Relaxed structures: MgZn2O3

Biaxial strain was applied to MgZn2O3 in the (0001) plane. Positive strain is tensile. Indices refer to the conventional cell of the ordered crystal (P-3m1). On the cubic axes of the simpler crystal in which Mg and Zn aren't told apart, (0001) is of the type {111}. The atoms and the rest of the lattice relaxed, so that the only stress is the imposed one.

MgZn2O3 (P-3m1), relaxed in HSE06 (VASP):
{"group": "P-3m1", "cell": {"a": 3.01, "c": 14.755}, "sites": [["Mg", "2d", "1/3", "2/3", 0.9182], ["O", "1a", 0, 0, 0], ["O", "1b", 0, 0, 0.5], ["O", "2d", "1/3", "2/3", 0.1619], ["O", "2d", "1/3", "2/3", 0.6686], ["Zn", "2c", 0, 0, 0.2471], ["Zn", "2d", "1/3", "2/3", 0.4157]]}

MgZn2O3 (P-3m1), relaxed in WC (SIESTA):
{"group": "P-3m1", "cell": {"a": 3.005, "c": 14.679}, "sites": [["Mg", "2d", "1/3", "2/3", 0.9166], ["O", "1a", 0, 0, 0], ["O", "1b", 0, 0, 0.5], ["O", "2d", "1/3", "2/3", 0.1646], ["O", "2d", "1/3", "2/3", 0.6671], ["Zn", "2c", 0, 0, 0.2492], ["Zn", "2d", "1/3", "2/3", 0.4165]]}

MgZn2O3 (P-3m1), -0.8% biaxial strain in the (0001) plane, relaxed in HSE06 (VASP):
{"group": "P-3m1", "cell": {"a": 2.986, "c": 14.829}, "sites": [["Mg", "2d", "1/3", "2/3", 0.9184], ["O", "1a", 0, 0, 0], ["O", "1b", 0, 0, 0.5], ["O", "2d", "1/3", "2/3", 0.1616], ["O", "2d", "1/3", "2/3", 0.6688], ["Zn", "2c", 0, 0, 0.2469], ["Zn", "2d", "1/3", "2/3", 0.4156]]}

MgZn2O3 (P-3m1), -0.8% biaxial strain in the (0001) plane, relaxed in PBEsol (GPAW):
{"group": "P-3m1", "cell": {"a": 2.983, "c": 14.79}, "sites": [["Mg", "2d", "1/3", "2/3", 0.9176], ["O", "1a", 0, 0, 0], ["O", "1b", 0, 0, 0.5], ["O", "2d", "1/3", "2/3", 0.1629], ["O", "2d", "1/3", "2/3", 0.6682], ["Zn", "2c", 0, 0, 0.2478], ["Zn", "2d", "1/3", "2/3", 0.4159]]}

MgZn2O3 (P-3m1), -0.8% biaxial strain in the (0001) plane, relaxed in r2SCAN (VASP):
{"group": "P-3m1", "cell": {"a": 2.982, "c": 14.806}, "sites": [["Mg", "2d", "1/3", "2/3", 0.9183], ["O", "1a", 0, 0, 0], ["O", "1b", 0, 0, 0.5], ["O", "2d", "1/3", "2/3", 0.1616], ["O", "2d", "1/3", "2/3", 0.6687], ["Zn", "2c", 0, 0, 0.2471], ["Zn", "2d", "1/3", "2/3", 0.4156]]}

MgZn2O3 (P-3m1), -0.8% biaxial strain in the (0001) plane, relaxed in WC (SIESTA):
{"group": "P-3m1", "cell": {"a": 2.982, "c": 14.767}, "sites": [["Mg", "2d", "1/3", "2/3", 0.917], ["O", "1a", 0, 0, 0], ["O", "1b", 0, 0, 0.5], ["O", "2d", "1/3", "2/3", 0.164], ["O", "2d", "1/3", "2/3", 0.6675], ["Zn", "2c", 0, 0, 0.2487], ["Zn", "2d", "1/3", "2/3", 0.4163]]}

MgZn2O3 (P-3m1), +0.8% biaxial strain in the (0001) plane, relaxed in HSE06 (VASP):
{"group": "P-3m1", "cell": {"a": 3.035, "c": 14.681}, "sites": [["Mg", "2d", "1/3", "2/3", 0.918], ["O", "1a", 0, 0, 0], ["O", "1b", 0, 0, 0.5], ["O", "2d", "1/3", "2/3", 0.1623], ["O", "2d", "1/3", "2/3", 0.6684], ["Zn", "2c", 0, 0, 0.2474], ["Zn", "2d", "1/3", "2/3", 0.4158]]}

MgZn2O3 (P-3m1), +0.8% biaxial strain in the (0001) plane, relaxed in PBEsol (GPAW):
{"group": "P-3m1", "cell": {"a": 3.031, "c": 14.624}, "sites": [["Mg", "2d", "1/3", "2/3", 0.9171], ["O", "1a", 0, 0, 0], ["O", "1b", 0, 0, 0.5], ["O", "2d", "1/3", "2/3", 0.1637], ["O", "2d", "1/3", "2/3", 0.6677], ["Zn", "2c", 0, 0, 0.2485], ["Zn", "2d", "1/3", "2/3", 0.4162]]}

MgZn2O3 (P-3m1), +0.8% biaxial strain in the (0001) plane, relaxed in r2SCAN (VASP):
{"group": "P-3m1", "cell": {"a": 3.03, "c": 14.651}, "sites": [["Mg", "2d", "1/3", "2/3", 0.9179], ["O", "1a", 0, 0, 0], ["O", "1b", 0, 0, 0.5], ["O", "2d", "1/3", "2/3", 0.1623], ["O", "2d", "1/3", "2/3", 0.6683], ["Zn", "2c", 0, 0, 0.2476], ["Zn", "2d", "1/3", "2/3", 0.4158]]}

MgZn2O3 (P-3m1), +0.8% biaxial strain in the (0001) plane, relaxed in WC (SIESTA):
{"group": "P-3m1", "cell": {"a": 3.03, "c": 14.58}, "sites": [["Mg", "2d", "1/3", "2/3", 0.9163], ["O", "1a", 0, 0, 0], ["O", "1b", 0, 0, 0.5], ["O", "2d", "1/3", "2/3", 0.1651], ["O", "2d", "1/3", "2/3", 0.6667], ["Zn", "2c", 0, 0, 0.2498], ["Zn", "2d", "1/3", "2/3", 0.4167]]}

MgZn2O3 (P-3m1), +1.6% biaxial strain in the (0001) plane, relaxed in HSE06 (VASP):
{"group": "P-3m1", "cell": {"a": 3.059, "c": 14.602}, "sites": [["Mg", "2d", "1/3", "2/3", 0.9178], ["O", "1a", 0, 0, 0], ["O", "1b", 0, 0, 0.5], ["O", "2d", "1/3", "2/3", 0.1626], ["O", "2d", "1/3", "2/3", 0.6683], ["Zn", "2c", 0, 0, 0.2476], ["Zn", "2d", "1/3", "2/3", 0.4159]]}

MgZn2O3 (P-3m1), +1.6% biaxial strain in the (0001) plane, relaxed in PBEsol (GPAW):
{"group": "P-3m1", "cell": {"a": 3.055, "c": 14.541}, "sites": [["Mg", "2d", "1/3", "2/3", 0.9169], ["O", "1a", 0, 0, 0], ["O", "1b", 0, 0, 0.5], ["O", "2d", "1/3", "2/3", 0.1641], ["O", "2d", "1/3", "2/3", 0.6675], ["Zn", "2c", 0, 0, 0.2488], ["Zn", "2d", "1/3", "2/3", 0.4163]]}

MgZn2O3 (P-3m1), +1.6% biaxial strain in the (0001) plane, relaxed in r2SCAN (VASP):
{"group": "P-3m1", "cell": {"a": 3.054, "c": 14.574}, "sites": [["Mg", "2d", "1/3", "2/3", 0.9177], ["O", "1a", 0, 0, 0], ["O", "1b", 0, 0, 0.5], ["O", "2d", "1/3", "2/3", 0.1626], ["O", "2d", "1/3", "2/3", 0.6681], ["Zn", "2c", 0, 0, 0.2479], ["Zn", "2d", "1/3", "2/3", 0.416]]}

MgZn2O3 (P-3m1), +1.6% biaxial strain in the (0001) plane, relaxed in WC (SIESTA):
{"group": "P-3m1", "cell": {"a": 3.054, "c": 14.498}, "sites": [["Mg", "2d", "1/3", "2/3", 0.9161], ["O", "1a", 0, 0, 0], ["O", "1b", 0, 0, 0.5], ["O", "2d", "1/3", "2/3", 0.1655], ["O", "2d", "1/3", "2/3", 0.6665], ["Zn", "2c", 0, 0, 0.2502], ["Zn", "2d", "1/3", "2/3", 0.4168]]}

MgZn2O3 (P-3m1), +1.6% biaxial strain in the (0001) plane, other dimensions held, relaxed in HSE06 (VASP):
{"group": "P-3m1", "cell": {"a": 3.059, "c": 14.755}, "sites": [["Mg", "2d", "1/3", "2/3", 0.9178], ["O", "1a", 0, 0, 0], ["O", "1b", 0, 0, 0.5], ["O", "2d", "1/3", "2/3", 0.1625], ["O", "2d", "1/3", "2/3", 0.6683], ["Zn", "2c", 0, 0, 0.2476], ["Zn", "2d", "1/3", "2/3", 0.4158]]}

MgZn2O3 (P-3m1), +1.6% biaxial strain in the (0001) plane, other dimensions held, relaxed in PBEsol (GPAW):
{"group": "P-3m1", "cell": {"a": 3.055, "c": 14.707}, "sites": [["Mg", "2d", "1/3", "2/3", 0.917], ["O", "1a", 0, 0, 0], ["O", "1b", 0, 0, 0.5], ["O", "2d", "1/3", "2/3", 0.164], ["O", "2d", "1/3", "2/3", 0.6676], ["Zn", "2c", 0, 0, 0.2488], ["Zn", "2d", "1/3", "2/3", 0.4163]]}

MgZn2O3 (P-3m1), +1.6% biaxial strain in the (0001) plane, other dimensions held, relaxed in r2SCAN (VASP):
{"group": "P-3m1", "cell": {"a": 3.054, "c": 14.729}, "sites": [["Mg", "2d", "1/3", "2/3", 0.9177], ["O", "1a", 0, 0, 0], ["O", "1b", 0, 0, 0.5], ["O", "2d", "1/3", "2/3", 0.1625], ["O", "2d", "1/3", "2/3", 0.6682], ["Zn", "2c", 0, 0, 0.2478], ["Zn", "2d", "1/3", "2/3", 0.4159]]}

MgZn2O3 (P-3m1), +1.6% biaxial strain in the (0001) plane, other dimensions held, relaxed in WC (SIESTA):
{"group": "P-3m1", "cell": {"a": 3.054, "c": 14.675}, "sites": [["Mg", "2d", "1/3", "2/3", 0.9162], ["O", "1a", 0, 0, 0], ["O", "1b", 0, 0, 0.5], ["O", "2d", "1/3", "2/3", 0.1652], ["O", "2d", "1/3", "2/3", 0.6668], ["Zn", "2c", 0, 0, 0.2497], ["Zn", "2d", "1/3", "2/3", 0.4167]]}
